Relaxed structures: SrCaAgMg

The Ca and Sr atoms of SrCaAgMg were arranged in different patterns on the sites that they share. All patterns used one cell of 16 atoms with 8 of these sites, and the atoms and the lattice relaxed.

SrCaAgMg (Pm), relaxed in PBEsol:
{"group": "Pm", "cell": {"a": 6.485, "b": 4.638, "c": 8.913, "beta": 111.12}, "sites": [["Ag", "1a", 0.3854, 0, 0.7161], ["Ag", "1b", 0.628, 0.5, 0.2879], ["Ca", "1a", 0.7754, 0, 0.0797], ["Ca", "1a", 0.7939, 0, 0.5636], ["Mg", "1a", 0.3681, 0, 0.2239], ["Mg", "1b", 0.6444, 0.5, 0.7786], ["Sr", "1b", 0.1861, 0.5, 0.4323], ["Sr", "1b", 0.2186, 0.5, 0.9178]]}

SrCaAgMg (Pm), relaxed in r2SCAN:
{"group": "Pm", "cell": {"a": 6.559, "b": 4.679, "c": 9.134, "beta": 111.03}, "sites": [["Ag", "1a", 0.6599, 0, 0.2866], ["Ag", "1b", 0.3291, 0.5, 0.7176], ["Ca", "1b", 0.301, 0.5, 0.0787], ["Ca", "1b", 0.7752, 0.5, 0.5635], ["Mg", "1a", 0.1374, 0, 0.7794], ["Mg", "1b", 0.8508, 0.5, 0.2237], ["Sr", "1a", 0.2456, 0, 0.4326], ["Sr", "1a", 0.7009, 0, 0.9179]]}

SrCaAgMg (P-1), relaxed in PBEsol:
{"group": "P-1", "cell": {"a": 7.789, "b": 7.835, "c": 8.748, "alpha": 77.56, "beta": 74.12, "gamma": 72.2}, "sites": [["Ag", "2i", 0.2582, 0.2952, 0.5974], ["Ag", "2i", 0.3513, 0.8, 0.0282], ["Ca", "2i", 0.0962, 0.5334, 0.1543], ["Ca", "2i", 0.3667, 0.0117, 0.3414], ["Mg", "2i", 0.0856, 0.674, 0.4987], ["Mg", "2i", 0.3067, 0.1717, 0.9486], ["Sr", "2i", 0.0698, 0.9677, 0.7796], ["Sr", "2i", 0.4608, 0.536, 0.7257]]}

SrCaAgMg (P-1), relaxed in r2SCAN:
{"group": "P-1", "cell": {"a": 7.812, "b": 7.91, "c": 9.354, "alpha": 75.32, "beta": 72.38, "gamma": 69.09}, "sites": [["Ag", "2i", 0.2523, 0.2887, 0.6102], ["Ag", "2i", 0.4146, 0.7589, 0.9723], ["Ca", "2i", 0.1217, 0.5262, 0.1367], ["Ca", "2i", 0.3662, 0.0324, 0.3499], ["Mg", "2i", 0.0712, 0.6625, 0.5082], ["Mg", "2i", 0.3167, 0.142, 0.9467], ["Sr", "2i", 0.0599, 0.9698, 0.7802], ["Sr", "2i", 0.4652, 0.5124, 0.7134]]}

SrCaAgMg (Cm), relaxed in r2SCAN:
{"group": "Cm", "cell": {"a": 13.259, "b": 9.336, "c": 8.899, "beta": 110.21}, "sites": [["Ag", "2a", 0.4342, 0.5, 0.2955], ["Ag", "2a", 0.4515, 0, 0.2061], ["Ag", "4b", 0.3099, 0.2463, 0.7261], ["Ca", "2a", 0.2103, 0, 0.8926], ["Ca", "2a", 0.2206, 0, 0.4618], ["Ca", "4b", 0.0204, 0.2143, 0.0866], ["Mg", "2a", 0.4318, 0.5, 0.7622], ["Mg", "2a", 0.4406, 0, 0.8468], ["Mg", "4b", 0.3068, 0.2134, 0.2081], ["Sr", "2a", 0.2217, 0.5, 0.4065], ["Sr", "2a", 0.2333, 0.5, 0.9355], ["Sr", "4b", 0.0161, 0.2694, 0.5648]]}

SrCaAgMg (P21/m), relaxed in PBEsol:
{"group": "P2_1/m", "cell": {"a": 7.023, "b": 4.524, "c": 7.915, "beta": 102.57}, "sites": [["Ag", "2e", 0.3536, 0.25, 0.7508], ["Ca", "2e", 0.1259, 0.75, 0.8808], ["Mg", "2e", 0.4072, 0.25, 0.1258], ["Sr", "2e", 0.251, 0.75, 0.4312]]}

SrCaAgMg (P21/m), relaxed in r2SCAN:
{"group": "P2_1/m", "cell": {"a": 7.179, "b": 4.551, "c": 8.03, "beta": 101.98}, "sites": [["Ag", "2e", 0.358, 0.25, 0.7525], ["Ca", "2e", 0.1283, 0.75, 0.8806], ["Mg", "2e", 0.4097, 0.25, 0.1235], ["Sr", "2e", 0.2534, 0.75, 0.4304]]}
